Relaxed structures: Fe2Co3Pt2Ni

In Fe2Co3Pt2Ni, every Fe atom was replaced by Mn, Mo or Pd. Each began in the structure of Fe2Co3Pt2Ni, and the atoms and the lattice relaxed within its symmetry.

Fe2Co3Pt2Ni (I-4m2), spin-polarized, relaxed in r2SCAN:
{"group": "I-4m2", "cell": {"a": 3.683, "c": 14.549}, "sites": [["Co", "2c", 0, 0.5, 0.25], ["Co", "4f", 0, 0.5, 0.5001], ["Fe", "4e", 0, 0, 0.3768], ["Ni", "2d", 0, 0.5, 0.75], ["Pt", "4e", 0, 0, 0.1275]]}

Mn2Co3Pt2Ni (I-4m2), spin-polarized, relaxed in r2SCAN (doubtful):
{"group": "I-4m2", "cell": {"a": 3.663, "c": 15.38}, "sites": [["Co", "2c", 0, 0.5, 0.25], ["Co", "4f", 0, 0.5, 0.5002], ["Mn", "4e", 0, 0, 0.3783], ["Ni", "2d", 0, 0.5, 0.75], ["Pt", "4e", 0, 0, 0.129]]}

Mo2Co3Pt2Ni (I-4m2), spin-polarized, relaxed in r2SCAN (doubtful):
{"group": "I-4m2", "cell": {"a": 3.808, "c": 14.351}, "sites": [["Co", "2c", 0, 0.5, 0.25], ["Co", "4f", 0, 0.5, 0.5002], ["Mo", "4e", 0, 0, 0.374], ["Ni", "2d", 0, 0.5, 0.75], ["Pt", "4e", 0, 0, 0.1251]]}

Pd2Co3Pt2Ni (I-4m2), spin-polarized, relaxed in r2SCAN:
{"group": "I-4m2", "cell": {"a": 3.839, "c": 14.396}, "sites": [["Co", "2c", 0, 0.5, 0.25], ["Co", "4f", 0, 0.5, 0.0004], ["Ni", "2d", 0, 0.5, 0.75], ["Pd", "4e", 0, 0, 0.3732], ["Pt", "4e", 0, 0, 0.1258]]}

Pd2Co3Pt2Ni (I-4m2), held on the lattice of Fe2Co3Pt2Ni, spin-polarized, relaxed in PBEsol:
{"group": "I-4m2", "cell": {"a": 3.644, "c": 14.382}, "sites": [["Co", "2c", 0, 0.5, 0.25], ["Co", "4f", 0, 0.5, 0.5012], ["Ni", "2d", 0, 0.5, 0.75], ["Pd", "4e", 0, 0, 0.3758], ["Pt", "4e", 0, 0, 0.1255]]}

Pd2Co3Pt2Ni (I-4m2), held on the lattice of Fe2Co3Pt2Ni, spin-polarized, relaxed in r2SCAN:
{"group": "I-4m2", "cell": {"a": 3.683, "c": 14.551}, "sites": [["Co", "2c", 0, 0.5, 0.25], ["Co", "4f", 0, 0.5, 0.5012], ["Ni", "2d", 0, 0.5, 0.75], ["Pd", "4e", 0, 0, 0.3746], ["Pt", "4e", 0, 0, 0.1252]]}
